Relaxed structures: CrW2NbC4

In CrW2NbC4, every Cr atom was replaced by Ti, Mo or Hf. Each began in the structure of CrW2NbC4, and the atoms and the lattice relaxed within its symmetry.

CrW2NbC4 (Pmm2), relaxed in PBE (VASP):
{"group": "Pmm2", "cell": {"a": 2.903, "b": 5.622, "c": 5.053}, "sites": [["C", "2g", 0, 0.2692, 0.665], ["C", "2h", 0.5, 0.2546, 0.1668], ["Cr", "1d", 0.5, 0.5, 0.5052], ["Nb", "1c", 0.5, 0, 0.4993], ["W", "1a", 0, 0, 0], ["W", "1b", 0, 0.5, 0.9986]]}

CrW2NbC4 (Pmm2), relaxed in SCAN (VASP):
{"group": "Pmm2", "cell": {"a": 2.884, "b": 5.594, "c": 5.028}, "sites": [["C", "2g", 0, 0.27, 0.6653], ["C", "2h", 0.5, 0.2544, 0.1664], ["Cr", "1d", 0.5, 0.5, 0.506], ["Nb", "1c", 0.5, 0, 0.4989], ["W", "1a", 0, 0, 0], ["W", "1b", 0, 0.5, 0.9985]]}

CrW2NbC4 (Pmm2), relaxed in WC (SIESTA):
{"group": "Pmm2", "cell": {"a": 2.886, "b": 5.599, "c": 5.023}, "sites": [["C", "2g", 0, 0.2698, 0.6643], ["C", "2h", 0.5, 0.2549, 0.1675], ["Cr", "1d", 0.5, 0.5, 0.5044], ["Nb", "1c", 0.5, 0, 0.4998], ["W", "1a", 0, 0, 0.9999], ["W", "1b", 0, 0.5, 0.9991]]}

TiW2NbC4 (Pmm2), relaxed in PBE (VASP):
{"group": "Pmm2", "cell": {"a": 2.975, "b": 5.653, "c": 5.179}, "sites": [["C", "2g", 0, 0.2487, 0.6767], ["C", "2h", 0.5, 0.2542, 0.1553], ["Nb", "1c", 0.5, 0, 0.4971], ["Ti", "1d", 0.5, 0.5, 0.515], ["W", "1a", 0, 0, 0.9964], ["W", "1b", 0, 0.5, 0.9942]]}

TiW2NbC4 (Pmm2), relaxed in SCAN (VASP):
{"group": "Pmm2", "cell": {"a": 2.962, "b": 5.622, "c": 5.16}, "sites": [["C", "2g", 0, 0.2483, 0.6766], ["C", "2h", 0.5, 0.255, 0.1546], ["Nb", "1c", 0.5, 0, 0.4946], ["Ti", "1d", 0.5, 0.5, 0.5209], ["W", "1a", 0, 0, 0.9965], ["W", "1b", 0, 0.5, 0.9923]]}

TiW2NbC4 (Pmm2), relaxed in WC (SIESTA):
{"group": "Pmm2", "cell": {"a": 2.957, "b": 5.629, "c": 5.146}, "sites": [["C", "2g", 0, 0.2496, 0.6767], ["C", "2h", 0.5, 0.2541, 0.1559], ["Nb", "1c", 0.5, 0, 0.4978], ["Ti", "1d", 0.5, 0.5, 0.5122], ["W", "1a", 0, 0, 0.9966], ["W", "1b", 0, 0.5, 0.9949]]}

MoW2NbC4 (Pmm2), relaxed in PBE (VASP):
{"group": "Pmm2", "cell": {"a": 2.943, "b": 5.708, "c": 5.124}, "sites": [["C", "2g", 0, 0.2592, 0.6719], ["C", "2h", 0.5, 0.2519, 0.1616], ["Mo", "1d", 0.5, 0.5, 0.5028], ["Nb", "1c", 0.5, 0, 0.4993], ["W", "1a", 0, 0, 0.9998], ["W", "1b", 0, 0.5, 0.9978]]}

MoW2NbC4 (Pmm2), relaxed in SCAN (VASP):
{"group": "Pmm2", "cell": {"a": 2.928, "b": 5.68, "c": 5.098}, "sites": [["C", "2g", 0, 0.2596, 0.6727], ["C", "2h", 0.5, 0.2516, 0.1608], ["Mo", "1d", 0.5, 0.5, 0.5033], ["Nb", "1c", 0.5, 0, 0.499], ["W", "1a", 0, 0, 0.9996], ["W", "1b", 0, 0.5, 0.9978]]}

MoW2NbC4 (Pmm2), relaxed in WC (SIESTA):
{"group": "Pmm2", "cell": {"a": 2.928, "b": 5.684, "c": 5.097}, "sites": [["C", "2g", 0, 0.2591, 0.672], ["C", "2h", 0.5, 0.252, 0.1615], ["Mo", "1d", 0.5, 0.5, 0.5026], ["Nb", "1c", 0.5, 0, 0.4993], ["W", "1a", 0, 0, 0.9996], ["W", "1b", 0, 0.5, 0.9981]]}

HfW2NbC4 (Pmm2), relaxed in PBE (VASP):
{"group": "Pmm2", "cell": {"a": 3.022, "b": 5.739, "c": 5.255}, "sites": [["C", "2g", 0, 0.2377, 0.6825], ["C", "2h", 0.5, 0.2533, 0.1499], ["Hf", "1d", 0.5, 0.5, 0.5124], ["Nb", "1c", 0.5, 0, 0.4962], ["W", "1a", 0, 0, 0.995], ["W", "1b", 0, 0.5, 0.9983]]}

HfW2NbC4 (Pmm2), relaxed in SCAN (VASP):
{"group": "Pmm2", "cell": {"a": 3.004, "b": 5.7, "c": 5.222}, "sites": [["C", "2g", 0, 0.2386, 0.682], ["C", "2h", 0.5, 0.254, 0.15], ["Hf", "1d", 0.5, 0.5, 0.515], ["Nb", "1c", 0.5, 0, 0.4949], ["W", "1a", 0, 0, 0.9951], ["W", "1b", 0, 0.5, 0.9976]]}

HfW2NbC4 (Pmm2), relaxed in WC (SIESTA):
{"group": "Pmm2", "cell": {"a": 3.004, "b": 5.713, "c": 5.225}, "sites": [["C", "2g", 0, 0.2385, 0.6827], ["C", "2h", 0.5, 0.253, 0.1499], ["Hf", "1d", 0.5, 0.5, 0.5111], ["Nb", "1c", 0.5, 0, 0.4966], ["W", "1a", 0, 0, 0.9959], ["W", "1b", 0, 0.5, 0.9979]]}

MoW2NbC4 (Pmm2), held on the lattice of CrW2NbC4, relaxed in PBEsol (Quantum ESPRESSO):
{"group": "Pmm2", "cell": {"a": 2.877, "b": 5.584, "c": 5.008}, "sites": [["C", "2g", 0, 0.2586, 0.6716], ["C", "2h", 0.5, 0.252, 0.162], ["Mo", "1d", 0.5, 0.5, 0.502], ["Nb", "1c", 0.5, 0, 0.4994], ["W", "1a", 0, 0, 0.9996], ["W", "1b", 0, 0.5, 0.9984]]}

MoW2NbC4 (Pmm2), held on the lattice of CrW2NbC4, relaxed in PBE (VASP):
{"group": "Pmm2", "cell": {"a": 2.903, "b": 5.623, "c": 5.053}, "sites": [["C", "2g", 0, 0.2586, 0.6713], ["C", "2h", 0.5, 0.2519, 0.1622], ["Mo", "1d", 0.5, 0.5, 0.5022], ["Nb", "1c", 0.5, 0, 0.4994], ["W", "1a", 0, 0, 0.9997], ["W", "1b", 0, 0.5, 0.9982]]}

MoW2NbC4 (Pmm2), held on the lattice of CrW2NbC4, relaxed in SCAN (VASP):
{"group": "Pmm2", "cell": {"a": 2.884, "b": 5.594, "c": 5.028}, "sites": [["C", "2g", 0, 0.2586, 0.6722], ["C", "2h", 0.5, 0.2519, 0.1617], ["Mo", "1d", 0.5, 0.5, 0.5023], ["Nb", "1c", 0.5, 0, 0.4992], ["W", "1a", 0, 0, 0.9996], ["W", "1b", 0, 0.5, 0.9979]]}

MoW2NbC4 (Pmm2), held on the lattice of CrW2NbC4, relaxed in WC (SIESTA):
{"group": "Pmm2", "cell": {"a": 2.886, "b": 5.599, "c": 5.023}, "sites": [["C", "2g", 0, 0.2585, 0.6715], ["C", "2h", 0.5, 0.252, 0.1621], ["Mo", "1d", 0.5, 0.5, 0.502], ["Nb", "1c", 0.5, 0, 0.4995], ["W", "1a", 0, 0, 0.9996], ["W", "1b", 0, 0.5, 0.9984]]}
